Crystal record: In4Al2B2Sb3As5 (C2)

In4Al2B2Sb3As5 was built from In2AlBSb4 (Pmm2; itself made from InAlSb2 by substitution) by replacing 62.5% of the Sb by As in an ordered pattern, then rearranging the As and Sb atoms into a pattern of space group C2.

Method
Structure relaxed by r2SCAN in the program VASP. Also run on that structure: the hybrid HSE06 (VASP). Relaxed separately: LDA (GPAW).

Computing times, on virtual CPUs of a shared server
Method | k-points | One run
r2SCAN (VASP) | 4×4×3 | not given
r2SCAN (GPAW) | 4×4×3 | 19 min on 8 CPUs
LDA (GPAW) | 4×4×3 | 5.4 min on 8 CPUs
SCAN (VASP) | 4×4×3 | not given
HSE06 (VASP) | 2×2×2 | not given
One run is the wall time to compute the 16-atom cell from scratch, at fixed geometry with those k-points, plus any analysis of its bands, orbitals and charges, which differs between methods.

Structure
data_In4Al2B2Sb3As5
_symmetry_space_group_name_H-M 'C2'
_symmetry_Int_Tables_number 5
_cell_length_a 8.163
_cell_length_b 11.929
_cell_length_c 8.228
_cell_angle_alpha 90
_cell_angle_beta 90.18
_cell_angle_gamma 90
loop_
_atom_site_label
_atom_site_fract_x
_atom_site_fract_y
_atom_site_fract_z
B1 0.2359 0.2565 0.5128
Al1 0.2501 0.7387 0.0137
In1 0.0125 0.0036 0.2692
In2 0.0139 0.4993 0.7442
As1 0 0.1224 0
As2 0 0.6255 0
As3 0.2493 0.3525 0.7282
Sb1 0.2488 0.3564 0.2712
As4 0 0.1591 0.5
Sb2 0 0.6569 0.5

Al has 3 As at 2.45 to 2.52 and 1 Sb at 2.73 Å; B has 2 As at 2.11 to 2.25 and 2 Sb at 2.32 to 2.46 Å.

Properties
Band gap (eV): r2SCAN gives 0.16, HSE06 gives 0.56, LDA gives 0.00
Formation energy (eV/atom): r2SCAN gives −0.105, LDA gives 0.011
Volume per atom (Å³): r2SCAN gives 25.04, LDA gives 23.93

The r2SCAN gap is so narrow that the bands may be crossed or inverted.

Stability
At 0 K, the machine-learned potential PET-OMAD-S+D3(BJ) finds no imaginary vibration at the zone centre.